Relaxed structures: Ag5ZnSb

In Ag5ZnSb, one Zn atom in 4 was replaced by Li or Ni. All runs used one cell of 28 atoms, in which the atoms and the lattice relaxed.

Ag5ZnSb (P4/mmm), relaxed in r2SCAN:
{"group": "P4/mmm", "cell": {"a": 4.09, "c": 8.045}, "sites": [["Ag", "1a", 0, 0, 0], ["Ag", "4i", 0, 0.5, 0.2457], ["Sb", "1b", 0, 0, 0.5], ["Zn", "1c", 0.5, 0.5, 0]]}

Ag5ZnSb (P4/mmm), relaxed in r2SCAN+rVV10:
{"group": "P4/mmm", "cell": {"a": 4.056, "c": 8.026}, "sites": [["Ag", "1a", 0, 0, 0], ["Ag", "4i", 0, 0.5, 0.2459], ["Sb", "1b", 0, 0, 0.5], ["Zn", "1c", 0.5, 0.5, 0]]}

Li substituting for Zn in Ag5ZnSb (P4/mmm), 1 in 4, relaxed in r2SCAN:
{"group": "I4/mmm", "cell": {"a": 8.15, "c": 16.231}, "sites": [["Ag", "8h", 0.2498, 0.2498, 0.5], ["Ag", "16n", 0, 0.2488, 0.1228], ["Ag", "16n", 0, 0.2524, 0.3767], ["Li", "2b", 0, 0, 0.5], ["Sb", "8f", 0.25, 0.25, 0.25], ["Zn", "2a", 0, 0, 0], ["Zn", "4c", 0, 0.5, 0]]}

Li substituting for Zn in Ag5ZnSb (P4/mmm), 1 in 4, relaxed in PBEsol:
{"group": "I4/mmm", "cell": {"a": 8.034, "c": 16.127}, "sites": [["Ag", "8h", 0.2496, 0.2496, 0], ["Ag", "16n", 0, 0.2494, 0.1231], ["Ag", "16n", 0, 0.2512, 0.3767], ["Li", "2b", 0, 0, 0.5], ["Sb", "8f", 0.25, 0.25, 0.25], ["Zn", "2a", 0, 0, 0], ["Zn", "4c", 0, 0.5, 0]]}

Li substituting for Zn in Ag5ZnSb (P4/mmm), 1 in 4, relaxed in r2SCAN+rVV10:
{"group": "I4/mmm", "cell": {"a": 8.078, "c": 16.203}, "sites": [["Ag", "8h", 0.2499, 0.2499, 0], ["Ag", "16n", 0, 0.2491, 0.123], ["Ag", "16n", 0, 0.2517, 0.3768], ["Li", "2b", 0, 0, 0.5], ["Sb", "8f", 0.25, 0.25, 0.25], ["Zn", "2a", 0, 0, 0], ["Zn", "4c", 0, 0.5, 0]]}

Li substituting for Zn in Ag5ZnSb (P4/mmm), 1 in 4, relaxed in HSE06:
{"group": "I4/mmm", "cell": {"a": 8.365, "c": 15.764}, "sites": [["Ag", "8h", 0.2489, 0.2489, 0.5], ["Ag", "16n", 0, 0.2478, 0.1243], ["Ag", "16n", 0, 0.2547, 0.3744], ["Li", "2b", 0, 0, 0.5], ["Sb", "8f", 0.25, 0.25, 0.25], ["Zn", "2a", 0, 0, 0], ["Zn", "4c", 0, 0.5, 0]]}

Ni substituting for Zn in Ag5ZnSb (P4/mmm), 1 in 4, relaxed in r2SCAN:
{"group": "I4/mmm", "cell": {"a": 8.054, "c": 16.465}, "sites": [["Ag", "8h", 0.2469, 0.2469, 0.5], ["Ag", "16n", 0, 0.2474, 0.3778], ["Ag", "16n", 0, 0.2506, 0.122], ["Ni", "2b", 0, 0, 0.5], ["Sb", "8f", 0.25, 0.25, 0.25], ["Zn", "2a", 0, 0, 0], ["Zn", "4c", 0, 0.5, 0]]}

Ni substituting for Zn in Ag5ZnSb (P4/mmm), 1 in 4, relaxed in PBEsol:
{"group": "I4/mmm", "cell": {"a": 7.952, "c": 16.325}, "sites": [["Ag", "8h", 0.2475, 0.2475, 0.5], ["Ag", "16n", 0, 0.2474, 0.3777], ["Ag", "16n", 0, 0.2509, 0.1225], ["Ni", "2b", 0, 0, 0.5], ["Sb", "8f", 0.25, 0.25, 0.25], ["Zn", "2a", 0, 0, 0], ["Zn", "4c", 0, 0.5, 0]]}

Ni substituting for Zn in Ag5ZnSb (P4/mmm), 1 in 4, relaxed in r2SCAN+rVV10:
{"group": "I4/mmm", "cell": {"a": 7.989, "c": 16.416}, "sites": [["Ag", "8h", 0.2471, 0.2471, 0.5], ["Ag", "16n", 0, 0.2476, 0.3778], ["Ag", "16n", 0, 0.2507, 0.1222], ["Ni", "2b", 0, 0, 0.5], ["Sb", "8f", 0.25, 0.25, 0.25], ["Zn", "2a", 0, 0, 0], ["Zn", "4c", 0, 0.5, 0]]}

Ni substituting for Zn in Ag5ZnSb (P4/mmm), 1 in 4, relaxed in HSE06:
{"group": "I4/mmm", "cell": {"a": 8.118, "c": 16.502}, "sites": [["Ag", "8h", 0.2467, 0.2467, 0.5], ["Ag", "16n", 0, 0.2477, 0.3764], ["Ag", "16n", 0, 0.2503, 0.1237], ["Ni", "2b", 0, 0, 0.5], ["Sb", "8f", 0.25, 0.25, 0.25], ["Zn", "2a", 0, 0, 0], ["Zn", "4c", 0, 0.5, 0]]}
